Computed properties of Si4As3NO2 (P1)

This crystal was derived from Si2N2O (Cmc21) by replacing 75% of the N by As in an ordered pattern.

Method
Structure relaxed by HSE06 in the program VASP. Also run on that structure: TM (VASP). Relaxed separately: r2SCAN (VASP) and the machine-learned potential SevenNet-0.

Computing times, on virtual CPUs of a shared Intel Xeon server
Method | k-points | One run
HSE06 (VASP) | 3×3×3 | not given
r2SCAN (VASP) | 5×5×5 | not given
TM (VASP) | 5×5×5 | not given
B3LYP (our DFT code) | 3×3×3 | 1.7 min on 1 CPU
HSE06+BSE (VASP) | 5×5×5 | not given
SevenNet-0 | n/a | 1.7 s on 1 CPU
One run is the wall time to compute the 10-atom cell from scratch, at fixed geometry with those k-points, plus any analysis of its bands, orbitals and charges, which differs between methods. Semilocal runs correct the energies, forces and stresses of HSE06 (VASP) for a coarse k-mesh, and a single run's time leaves them out. The time of a method with +BSE in its name includes its semilocal bands and screening, but not the run whose gap it borrows.

An atom moved by 0.8 Å as the cell relaxed, so its bonds may not be those that it was built with. Optical values are for the mean permittivity over polarisations, from direct transitions, broadened by 0.1 eV or more, and lack excitons, local fields and phonons. They have a k-mesh of their own (8×8×8), which can leave them a few per cent off. For HSE06 they come from its own bands, often on a coarser mesh. The onset of absorption is not the band gap. In tests on known crystals, it was typically 23% too low in PBEsol and 8% too low in r2SCAN, but 9% too high with the hybrid HSE06. In tests on transparent crystals, the index at 589 nm was typically 11% too high in PBEsol and 6% too high in r2SCAN, and 3 or 4% off with the hybrid HSE06. TM is Tao and Mo's meta-GGA, which comes from an expansion of the density matrix. TM typically makes a semiconductor's gap 1.0 eV too narrow. The HSE06 k-mesh is coarse, which can put its gap about 0.05 eV off.

Structure
data_Si4As3NO2
_symmetry_space_group_name_H-M 'P1'
_symmetry_Int_Tables_number 1
_cell_length_a 5.523
_cell_length_b 5.827
_cell_length_c 6.197
_cell_angle_alpha 87.42
_cell_angle_beta 64.73
_cell_angle_gamma 86.75
loop_
_atom_site_label
_atom_site_fract_x
_atom_site_fract_y
_atom_site_fract_z
As1 0.002 0.3794 0.3582
As2 0.0398 0.8634 0.6537
N1 0.6802 0.3368 0.9199
As3 0.3328 0.8703 0.976
O1 0.7196 0.9811 0.2348
O2 0.2222 0.3916 0.8209
Si1 0.9631 0.9863 0.3225
Si2 0.9872 0.463 0.7298
Si3 0.6915 0.0386 0.9855
Si4 0.3615 0.4675 0.9987

Stability
At 0 K, SevenNet-0 finds no imaginary vibration in a supercell of 80 atoms.

Properties
Property | HSE06 | r2SCAN | SevenNet-0 | TM
Band gap (eV) | 2.09 | 1.65 | n/a | 1.46
Formation energy (eV/atom) | −0.893 | −0.929 | −0.784 | n/a
Volume per atom (Å³) | 18.00 | 18.02 | 18.25 | n/a
Onset of strong absorption (10 per μm), in eV | 3.24 | 2.76 | n/a | 2.55
Reflectance at 589 nm (%) | 21.5 | 26.3 | n/a | 29.0
Refractive index at 589 nm | 2.73 | 3.11 | n/a | 3.32

In HSE06 the gap is indirect.